Li2Ba2AsBi (Amm2)

This crystal was derived from Li2Ba2SbBi (P-6m2) by replacing Sb by As, then rearranging the As and Bi atoms into a pattern of space group Amm2.

VASP relaxed the cell in HSE06, with PBE PAW potentials (Li_sv, As, Ba_sv_GW, Bi_d), a 520 eV cutoff, Gaussian smearing of 0.02 eV, 25% exact exchange screened at 0.2 1/Å, and energies, forces and stresses corrected to twice the k-points along each axis by r2SCAN's change. A copy was also relaxed with r2SCAN (VASP).

Computing times, on virtual CPUs of a shared Intel Xeon server
Method | k-points | One run
HSE06 (VASP) | 2×2×2 | 19 min on 16 CPUs
r2SCAN (VASP) | 3×3×3 | 6.2 min on 12 CPUs
TPSS (VASP) | 3×3×3 | 17 min on 2 CPUs
DD-r2SCANH (VASP) | 2×2×2 | 21 min on 16 CPUs
One run is the wall time to compute the 24-atom cell from scratch, at fixed geometry with those k-points, plus any analysis of its bands, orbitals and charges, which differs between methods. One run of DD-r2SCANH (VASP) leaves out the run for its permittivity. Semilocal runs correct the energies, forces and stresses of HSE06 (VASP) for a coarse k-mesh, and a single run's time leaves them out.

Spin-orbit coupling is left out of the properties listed below, though the crystal holds Bi. The HSE06 k-mesh is coarse, which can put its gap about 0.1 eV off.

Property | Method and value
Band gap (eV) | HSE06 gives 1.19, r2SCAN gives 1.02
Formation energy (eV/atom) | HSE06 gives −1.050, r2SCAN gives −1.097
Volume per atom (Å³) | HSE06 gives 30.18, r2SCAN gives 30.41

In HSE06 the gap is direct in this ordered cell; the valence edge is mainly Bi p and As p; the conduction edge is mainly Ba d. PBEsol in the program VASP disagrees on the band gap, giving 0.57 eV. VdW-DF3-opt2 in the program Quantum ESPRESSO disagrees on the band gap, giving 0.64 eV.

At 0 K, the machine-learned potential PET-OMAD-S finds no imaginary vibration in a supercell of 48 atoms.

data_Li2Ba2AsBi
_symmetry_space_group_name_H-M 'Amm2'
_symmetry_Int_Tables_number 38
_cell_length_a 9.071
_cell_length_b 9.604
_cell_length_c 16.626
_cell_angle_alpha 90
_cell_angle_beta 90
_cell_angle_gamma 90
loop_
_atom_site_label
_atom_site_fract_x
_atom_site_fract_y
_atom_site_fract_z
Li1 0 0 0.0071
Li2 0 0 0.4982
Li3 0 0.2361 0.2467
Li4 0.5 0.2344 0.0796
Li5 0.5 0 0.3326
Li6 0.5 0 0.8434
As1 0 0.2487 0.0828
As2 0 0 0.3336
Bi1 0 0 0.8333
Ba1 0.2442 0 0.1638
Ba2 0.2424 0 0.6637
Ba3 0.2442 0.2492 0.4194
As3 0.5 0 0.001
Bi2 0.5 0 0.5008
Bi3 0.5 0.2513 0.2497